Relaxed structures: Ca2ScPd3As4

One point defect at a time was put into Ca2ScPd3As4: As vacancy (site 2 of 3); Pd vacancy (8-fold site). The perfect cell has 40 atoms. Its lattice was held, and the atoms relaxed.

Ca2ScPd3As4 (P-4m2), relaxed in r2SCAN:
{"group": "P-4m2", "cell": {"a": 4.243, "c": 11.057}, "sites": [["As", "1c", 0.5, 0.5, 0.5], ["As", "1d", 0, 0, 0.5], ["As", "2g", 0, 0.5, 0.8539], ["Ca", "2g", 0, 0.5, 0.2647], ["Pd", "1b", 0.5, 0.5, 0], ["Pd", "2g", 0, 0.5, 0.6274], ["Sc", "1a", 0, 0, 0]]}

A neutral As vacancy (site 2 of 3) in Ca2ScPd3As4 (P-4m2), 40-atom cell, relaxed in r2SCAN:
{"group": "I-4m2", "cell": {"a": 8.486, "c": 22.114}, "sites": [["As", "2a", 0, 0, 0], ["As", "4f", 0, 0.5, 0.503], ["As", "8g", 0.2363, 0.2363, 0.5], ["As", "8i", 0, 0.2489, 0.6779], ["As", "8i", 0, 0.2505, 0.1743], ["Ca", "8i", 0, 0.2496, 0.8852], ["Ca", "8i", 0, 0.2516, 0.3838], ["Pd", "8h", 0.2469, 0.2531, 0.25], ["Pd", "8i", 0, 0.2451, 0.5666], ["Pd", "8i", 0, 0.2532, 0.0582], ["Sc", "2c", 0, 0.5, 0.25], ["Sc", "2d", 0, 0.5, 0.75], ["Sc", "4e", 0, 0, 0.2483]]}

A neutral As vacancy (site 2 of 3) in Ca2ScPd3As4 (P-4m2), 40-atom cell, relaxed in PBEsol:
{"group": "I-4m2", "cell": {"a": 8.398, "c": 22.006}, "sites": [["As", "2a", 0, 0, 0], ["As", "4f", 0, 0.5, 0.5017], ["As", "8g", 0.2391, 0.2391, 0.5], ["As", "8i", 0, 0.2493, 0.6774], ["As", "8i", 0, 0.2505, 0.1752], ["Ca", "8i", 0, 0.2501, 0.8833], ["Ca", "8i", 0, 0.2511, 0.383], ["Pd", "8h", 0.2482, 0.2518, 0.25], ["Pd", "8i", 0, 0.2469, 0.5662], ["Pd", "8i", 0, 0.252, 0.0608], ["Sc", "2c", 0, 0.5, 0.25], ["Sc", "2d", 0, 0.5, 0.75], ["Sc", "4e", 0, 0, 0.2488]]}

A neutral Pd vacancy (8-fold site) in Ca2ScPd3As4 (P-4m2), 40-atom cell, relaxed in r2SCAN:
{"group": "I-4m2", "cell": {"a": 8.486, "c": 22.114}, "sites": [["As", "2c", 0, 0.5, 0.25], ["As", "2d", 0, 0.5, 0.75], ["As", "4e", 0, 0, 0.2524], ["As", "8h", 0.248, 0.252, 0.75], ["As", "8i", 0, 0.2497, 0.0749], ["As", "8i", 0, 0.2504, 0.5715], ["Ca", "8i", 0, 0.2495, 0.8664], ["Ca", "8i", 0, 0.2552, 0.3688], ["Pd", "2b", 0, 0, 0.5], ["Pd", "4f", 0, 0.5, 0.0013], ["Pd", "8i", 0, 0.2483, 0.1885], ["Pd", "8i", 0, 0.2513, 0.6847], ["Sc", "8g", 0.2451, 0.2451, 0]]}

A neutral Pd vacancy (8-fold site) in Ca2ScPd3As4 (P-4m2), 40-atom cell, relaxed in PBEsol:
{"group": "I-4m2", "cell": {"a": 8.398, "c": 22.006}, "sites": [["As", "2c", 0, 0.5, 0.25], ["As", "2d", 0, 0.5, 0.75], ["As", "4e", 0, 0, 0.2523], ["As", "8h", 0.2481, 0.2519, 0.75], ["As", "8i", 0, 0.2501, 0.0747], ["As", "8i", 0, 0.2507, 0.5711], ["Ca", "8i", 0, 0.2499, 0.8674], ["Ca", "8i", 0, 0.2542, 0.3702], ["Pd", "2b", 0, 0, 0.5], ["Pd", "4f", 0, 0.5, 0.0015], ["Pd", "8i", 0, 0.2485, 0.187], ["Pd", "8i", 0, 0.251, 0.6835], ["Sc", "8g", 0.2446, 0.2446, 0]]}
